Relaxed structures: Si2C

In Si2C, one Si atom in 20 (next to 4 C) was replaced by Ga, As or Bi. All runs used one cell of 30 atoms, in which the atoms and the lattice relaxed.

Si2C (I-4m2), relaxed in r2SCAN (our DFT code):
{"group": "I-4m2", "cell": {"a": 3.3, "c": 14.366}, "sites": [["C", "4e", 0, 0, 0.3209], ["Si", "2a", 0, 0, 0], ["Si", "2c", 0, 0.5, 0.25], ["Si", "4f", 0, 0.5, 0.6064]]}

Si2C (I-4m2), relaxed in PBEsol+SOC (our DFT code):
{"group": "I-4m2", "cell": {"a": 3.242, "c": 14.667}, "sites": [["C", "4e", 0, 0, 0.1792], ["Si", "2b", 0, 0, 0.5], ["Si", "2d", 0, 0.5, 0.75], ["Si", "4f", 0, 0.5, 0.1089]]}

Si2C (I-4m2), relaxed in r2SCAN+SOC (our DFT code):
{"group": "I-4m2", "cell": {"a": 3.301, "c": 14.36}, "sites": [["C", "4e", 0, 0, 0.3209], ["Si", "2a", 0, 0, 0], ["Si", "2c", 0, 0.5, 0.25], ["Si", "4f", 0, 0.5, 0.6064]]}

Si2C (I-4m2), relaxed in HSE06 (our DFT code):
{"group": "I-4m2", "cell": {"a": 3.304, "c": 14.281}, "sites": [["C", "4e", 0, 0, 0.1792], ["Si", "2b", 0, 0, 0.5], ["Si", "2d", 0, 0.5, 0.75], ["Si", "4f", 0, 0.5, 0.1065]]}

Ga substituting for Si (next to 4 C) in Si2C (I-4m2), 1 in 20, relaxed in r2SCAN (our DFT code):
{"group": "I-4", "cell": {"a": 7.348, "c": 14.579}, "sites": [["C", "4e", 0, 0, 0.1784], ["C", "8g", 0.1034, 0.3016, 0.6796], ["C", "8g", 0.1065, 0.2851, 0.3252], ["Ga", "2c", 0, 0.5, 0.25], ["Si", "2b", 0, 0, 0.5], ["Si", "4f", 0, 0.5, 0.6081], ["Si", "8g", 0.0966, 0.302, 0.0016], ["Si", "8g", 0.097, 0.8004, 0.7492], ["Si", "8g", 0.0993, 0.8016, 0.3926], ["Si", "8g", 0.1052, 0.8002, 0.1069]]}

Ga substituting for Si (next to 4 C) in Si2C (I-4m2), 1 in 20, relaxed in PBEsol (VASP):
{"group": "I-4", "cell": {"a": 7.259, "c": 14.789}, "sites": [["C", "4e", 0, 0, 0.1784], ["C", "8g", 0.1035, 0.3013, 0.6798], ["C", "8g", 0.106, 0.2858, 0.3251], ["Ga", "2c", 0, 0.5, 0.25], ["Si", "2b", 0, 0, 0.5], ["Si", "4f", 0, 0.5, 0.6104], ["Si", "8g", 0.0954, 0.3025, 0.0015], ["Si", "8g", 0.0969, 0.8007, 0.7493], ["Si", "8g", 0.1, 0.8015, 0.3911], ["Si", "8g", 0.1057, 0.8009, 0.1087]]}

Ga substituting for Si (next to 4 C) in Si2C (I-4m2), 1 in 20, relaxed in PBEsol+SOC (our DFT code):
{"group": "I-4", "cell": {"a": 7.258, "c": 14.776}, "sites": [["C", "4f", 0, 0.5, 0.0717], ["C", "8g", 0.1035, 0.8013, 0.9298], ["C", "8g", 0.1061, 0.7857, 0.5751], ["Ga", "2b", 0, 0, 0.5], ["Si", "2d", 0, 0.5, 0.75], ["Si", "4e", 0, 0, 0.1395], ["Si", "8g", 0.0952, 0.8027, 0.2515], ["Si", "8g", 0.0969, 0.3007, 0.9994], ["Si", "8g", 0.1, 0.3015, 0.6411], ["Si", "8g", 0.1059, 0.3009, 0.3586]]}

Ga substituting for Si (next to 4 C) in Si2C (I-4m2), 1 in 20, relaxed in r2SCAN+SOC (our DFT code):
{"group": "I-4", "cell": {"a": 7.345, "c": 14.586}, "sites": [["C", "4f", 0, 0.5, 0.0716], ["C", "8g", 0.1033, 0.8016, 0.9296], ["C", "8g", 0.1065, 0.7852, 0.5752], ["Ga", "2b", 0, 0, 0.5], ["Si", "2d", 0, 0.5, 0.75], ["Si", "4e", 0, 0, 0.1419], ["Si", "8g", 0.0967, 0.802, 0.2516], ["Si", "8g", 0.097, 0.3004, 0.9992], ["Si", "8g", 0.0993, 0.3017, 0.6426], ["Si", "8g", 0.1052, 0.3002, 0.357]]}

Ga substituting for Si (next to 4 C) in Si2C (I-4m2), 1 in 20, relaxed in HSE06 (our DFT code):
{"group": "I-4", "cell": {"a": 7.335, "c": 14.558}, "sites": [["C", "4e", 0, 0, 0.1784], ["C", "8g", 0.1035, 0.3017, 0.6797], ["C", "8g", 0.1066, 0.2847, 0.3252], ["Ga", "2c", 0, 0.5, 0.25], ["Si", "2b", 0, 0, 0.5], ["Si", "4f", 0, 0.5, 0.6084], ["Si", "8g", 0.0966, 0.3021, 0.0017], ["Si", "8g", 0.0967, 0.8005, 0.7492], ["Si", "8g", 0.0995, 0.8019, 0.3924], ["Si", "8g", 0.1053, 0.8003, 0.1071]]}

As substituting for Si (next to 4 C) in Si2C (I-4m2), 1 in 20, relaxed in r2SCAN (our DFT code):
{"group": "I-4", "cell": {"a": 7.419, "c": 14.382}, "sites": [["As", "2c", 0, 0.5, 0.25], ["C", "4e", 0, 0, 0.1783], ["C", "8g", 0.1006, 0.3005, 0.6788], ["C", "8g", 0.1025, 0.294, 0.3244], ["Si", "2b", 0, 0, 0.5], ["Si", "4f", 0, 0.5, 0.6066], ["Si", "8g", 0.0968, 0.7992, 0.7509], ["Si", "8g", 0.0994, 0.3017, 0], ["Si", "8g", 0.0997, 0.8024, 0.1045], ["Si", "8g", 0.103, 0.8019, 0.3949]]}

As substituting for Si (next to 4 C) in Si2C (I-4m2), 1 in 20, relaxed in PBEsol (VASP):
{"group": "I-4", "cell": {"a": 7.364, "c": 14.496}, "sites": [["As", "2c", 0, 0.5, 0.25], ["C", "4e", 0, 0, 0.1786], ["C", "8g", 0.1007, 0.3005, 0.6792], ["C", "8g", 0.1027, 0.2937, 0.3242], ["Si", "2b", 0, 0, 0.5], ["Si", "4f", 0, 0.5, 0.6081], ["Si", "8g", 0.0969, 0.7994, 0.7508], ["Si", "8g", 0.0992, 0.302, 0], ["Si", "8g", 0.0999, 0.8025, 0.1058], ["Si", "8g", 0.1029, 0.8019, 0.3936]]}

As substituting for Si (next to 4 C) in Si2C (I-4m2), 1 in 20, relaxed in PBEsol+SOC (our DFT code):
{"group": "I-4", "cell": {"a": 7.361, "c": 14.482}, "sites": [["As", "2c", 0, 0.5, 0.25], ["C", "4e", 0, 0, 0.1786], ["C", "8g", 0.1005, 0.3004, 0.6792], ["C", "8g", 0.1024, 0.2944, 0.324], ["Si", "2b", 0, 0, 0.5], ["Si", "4f", 0, 0.5, 0.6081], ["Si", "8g", 0.0971, 0.7994, 0.7508], ["Si", "8g", 0.0993, 0.3019, 0.9999], ["Si", "8g", 0.0998, 0.8025, 0.1058], ["Si", "8g", 0.1029, 0.8019, 0.3937]]}

As substituting for Si (next to 4 C) in Si2C (I-4m2), 1 in 20, relaxed in r2SCAN+SOC (our DFT code):
{"group": "I-4", "cell": {"a": 7.422, "c": 14.376}, "sites": [["As", "2c", 0, 0.5, 0.25], ["C", "4e", 0, 0, 0.1784], ["C", "8g", 0.1006, 0.3005, 0.6788], ["C", "8g", 0.1024, 0.2941, 0.3244], ["Si", "2b", 0, 0, 0.5], ["Si", "4f", 0, 0.5, 0.6065], ["Si", "8g", 0.0969, 0.7991, 0.7509], ["Si", "8g", 0.0994, 0.3015, 0], ["Si", "8g", 0.0997, 0.8024, 0.1045], ["Si", "8g", 0.103, 0.8019, 0.395]]}

As substituting for Si (next to 4 C) in Si2C (I-4m2), 1 in 20, relaxed in HSE06 (our DFT code):
{"group": "I-4", "cell": {"a": 7.401, "c": 14.355}, "sites": [["As", "2c", 0, 0.5, 0.25], ["C", "4e", 0, 0, 0.1784], ["C", "8g", 0.1004, 0.3004, 0.6788], ["C", "8g", 0.1018, 0.2954, 0.324], ["Si", "2b", 0, 0, 0.5], ["Si", "4f", 0, 0.5, 0.6069], ["Si", "8g", 0.0972, 0.7992, 0.7509], ["Si", "8g", 0.0995, 0.8024, 0.1049], ["Si", "8g", 0.0995, 0.3015, 0.9999], ["Si", "8g", 0.1029, 0.8018, 0.3946]]}

Bi substituting for Si (next to 4 C) in Si2C (I-4m2), 1 in 20, relaxed in r2SCAN (our DFT code):
{"group": "I-4", "cell": {"a": 7.517, "c": 14.512}, "sites": [["Bi", "2c", 0, 0.5, 0.25], ["C", "4e", 0, 0, 0.1777], ["C", "8g", 0.1082, 0.3048, 0.6803], ["C", "8g", 0.1174, 0.2582, 0.335], ["Si", "2b", 0, 0, 0.5], ["Si", "4f", 0, 0.5, 0.6076], ["Si", "8g", 0.0873, 0.7986, 0.7492], ["Si", "8g", 0.0932, 0.3068, 0.004], ["Si", "8g", 0.1041, 0.8075, 0.3958], ["Si", "8g", 0.1108, 0.8049, 0.1021]]}

Bi substituting for Si (next to 4 C) in Si2C (I-4m2), 1 in 20, relaxed in PBEsol (VASP):
{"group": "I-4", "cell": {"a": 7.408, "c": 14.783}, "sites": [["Bi", "2c", 0, 0.5, 0.25], ["C", "4e", 0, 0, 0.1771], ["C", "8g", 0.1111, 0.3055, 0.6811], ["C", "8g", 0.1199, 0.2502, 0.337], ["Si", "2b", 0, 0, 0.5], ["Si", "4f", 0, 0.5, 0.6117], ["Si", "8g", 0.0857, 0.8001, 0.7489], ["Si", "8g", 0.0892, 0.3097, 0.0047], ["Si", "8g", 0.1042, 0.8084, 0.3935], ["Si", "8g", 0.1157, 0.8055, 0.1046]]}

Bi substituting for Si (next to 4 C) in Si2C (I-4m2), 1 in 20, relaxed in PBEsol+SOC (our DFT code):
{"group": "I-4", "cell": {"a": 7.402, "c": 14.786}, "sites": [["Bi", "2c", 0, 0.5, 0.25], ["C", "4e", 0, 0, 0.1771], ["C", "8g", 0.1113, 0.3055, 0.6811], ["C", "8g", 0.1203, 0.2491, 0.3375], ["Si", "2b", 0, 0, 0.5], ["Si", "4f", 0, 0.5, 0.6118], ["Si", "8g", 0.0856, 0.8002, 0.7489], ["Si", "8g", 0.0892, 0.3097, 0.0048], ["Si", "8g", 0.1043, 0.8085, 0.3935], ["Si", "8g", 0.1158, 0.8055, 0.1047]]}

Bi substituting for Si (next to 4 C) in Si2C (I-4m2), 1 in 20, relaxed in r2SCAN+SOC (our DFT code):
{"group": "I-4", "cell": {"a": 7.525, "c": 14.489}, "sites": [["Bi", "2c", 0, 0.5, 0.25], ["C", "4e", 0, 0, 0.1777], ["C", "8g", 0.1079, 0.3046, 0.6802], ["C", "8g", 0.1171, 0.259, 0.3349], ["Si", "2b", 0, 0, 0.5], ["Si", "4f", 0, 0.5, 0.6074], ["Si", "8g", 0.0874, 0.7985, 0.7494], ["Si", "8g", 0.0935, 0.3067, 0.0038], ["Si", "8g", 0.1043, 0.8074, 0.396], ["Si", "8g", 0.1103, 0.805, 0.1019]]}

Bi substituting for Si (next to 4 C) in Si2C (I-4m2), 1 in 20, relaxed in HSE06 (our DFT code):
{"group": "I-4", "cell": {"a": 7.51, "c": 14.456}, "sites": [["Bi", "2c", 0, 0.5, 0.25], ["C", "4e", 0, 0, 0.1777], ["C", "8g", 0.1078, 0.3046, 0.6803], ["C", "8g", 0.1163, 0.2605, 0.3343], ["Si", "2b", 0, 0, 0.5], ["Si", "4f", 0, 0.5, 0.6077], ["Si", "8g", 0.0876, 0.7986, 0.7494], ["Si", "8g", 0.0937, 0.3067, 0.0037], ["Si", "8g", 0.1046, 0.8075, 0.3958], ["Si", "8g", 0.1099, 0.8051, 0.1021]]}
